Crystal record: AgCuHgGeSe4 (Ama2)

AgCuHgGeSe4 was modelled from AgCuHgGeSe4 (I-4) by rearranging the Ge and Hg atoms into a pattern of space group Ama2.

The geometry is from r2SCAN (VASP, 500 eV cutoff) under symmetry constraints. Values from PBEsol (VASP) and the machine-learned potential PET-OMat-S follow a separate relaxation.

Computing times, on virtual CPUs of a shared Intel Xeon server
Method | k-points | One run
r2SCAN (VASP) | 5×5×4 | not given
r2SCAN (GPAW) | 5×5×4 | 23 min on 8 CPUs
PBEsol (VASP) | 5×5×4 | not given
mBEEF (VASP) | 5×5×4 | not given
HSE06 (VASP) | 3×3×2 | not given
PET-OMat-S | n/a | under 1 s on 1 CPU
One run is the wall time to compute the 16-atom cell from scratch, at fixed geometry with those k-points, plus any analysis of its bands, orbitals and charges, which differs between methods.

The density of states is a broadened average over interpolated bands, and can be 20% or more from the value at the Fermi level itself.

The crystal is orthorhombic (Ama2). Its primitive cell in extended XYZ format, in Å:
16
Lattice="-2.9202 2.9202 5.6348 2.9202 -2.9202 5.6348 6.113 6.113 0" pbc="T T T"
Cu -0.041 0.041 5.616
Cu 0.177 5.936 5.616
Ge 0.068 2.988 2.863
Ge 3.125 6.045 2.863
Hg 3.125 6.045 8.333
Hg 0.068 2.988 8.333
Se 1.333 -1.333 7.119
Se 1.55 4.563 6.941
Se 1.717 1.539 9.94
Se 4.596 4.774 4.305
Se 4.644 1.469 7.119
Se -1.413 1.413 6.941
Se 1.339 1.517 4.305
Se 4.574 4.396 9.94
Ag 2.862 -2.862 5.595
Ag 3.115 2.998 5.595

At 0 K, PET-OMat-S finds no imaginary vibration at the zone centre. In r2SCAN another ordering, of space group C2, lies 82 meV/atom lower.

Property | r2SCAN | PBEsol | PET-OMat-S
Formation energy (eV/atom) | −0.191 | −0.136 | −0.164
Volume per atom (Å³) | 25.15 | 24.51 | 26.01
Bulk modulus (GPa) | n/a | n/a | 47
Density of states within 0.4 eV of E_F (states/eV per atom) | 0.39 | 0.39 | n/a

It has no band gap in r2SCAN, and the states at the Fermi level are mainly Se p and Cu d.